Relaxed structures: Ti5Al2C3

One point defect at a time was put into Ti5Al2C3: C vacancy (site 1 of 2); Ti vacancy (site 1 of 3). The perfect cell has 40 atoms. Its lattice was held, and the atoms relaxed.

Ti5Al2C3 (R-3m), relaxed in PBEsol:
{"group": "R-3m", "cell": {"a": 3.045, "c": 48.214}, "sites": [["Al", "6c", 0, 0, 0.4039], ["C", "3a", 0, 0, 0], ["C", "6c", 0, 0, 0.1401], ["Ti", "3b", 0, 0, 0.5], ["Ti", "6c", 0, 0, 0.2154], ["Ti", "6c", 0, 0, 0.3098]]}

A neutral C vacancy (site 1 of 2) in Ti5Al2C3 (R-3m), 40-atom cell, relaxed in PBEsol:
{"group": "R3m", "cell": {"a": 6.091, "c": 48.214}, "sites": [["Al", "3a", 0, 0, 0.4038], ["Al", "3a", 0, 0, 0.5962], ["Al", "9b", 0.167, 0.334, 0.7374], ["Al", "9b", 0.1672, 0.3344, 0.9295], ["C", "3a", 0, 0, 0], ["C", "3a", 0, 0, 0.8598], ["C", "9b", 0, 0.5, 0.0001], ["C", "9b", 0.0015, 0.5007, 0.8596], ["C", "9b", 0.1671, 0.3342, 0.4734], ["Ti", "3a", 0, 0, 0.2152], ["Ti", "3a", 0, 0, 0.3098], ["Ti", "3a", 0, 0, 0.4999], ["Ti", "3a", 0, 0, 0.6902], ["Ti", "3a", 0, 0, 0.7845], ["Ti", "9b", 0.0001, 0.5, 0.3098], ["Ti", "9b", 0.0002, 0.5001, 0.6903], ["Ti", "9b", 0.0025, 0.5013, 0.2156], ["Ti", "9b", 0.0105, 0.5052, 0.5007], ["Ti", "9b", 0.1711, 0.3422, 0.1172]]}

A neutral Ti vacancy (site 1 of 3) in Ti5Al2C3 (R-3m), 40-atom cell, relaxed in PBEsol:
{"group": "R-3m", "cell": {"a": 6.091, "c": 48.214}, "sites": [["Al", "6c", 0, 0, 0.096], ["Al", "18h", 0.0039, 0.5019, 0.0963], ["C", "3b", 0, 0, 0.5], ["C", "6c", 0, 0, 0.3594], ["C", "9d", 0, 0.5, 0.5], ["C", "18h", 0.0108, 0.5054, 0.361], ["Ti", "6c", 0, 0, 0.1904], ["Ti", "6c", 0, 0, 0.2838], ["Ti", "9e", 0, 0.5, 0], ["Ti", "18h", 0.0001, 0.5, 0.8098], ["Ti", "18h", 0.0068, 0.5034, 0.7143]]}
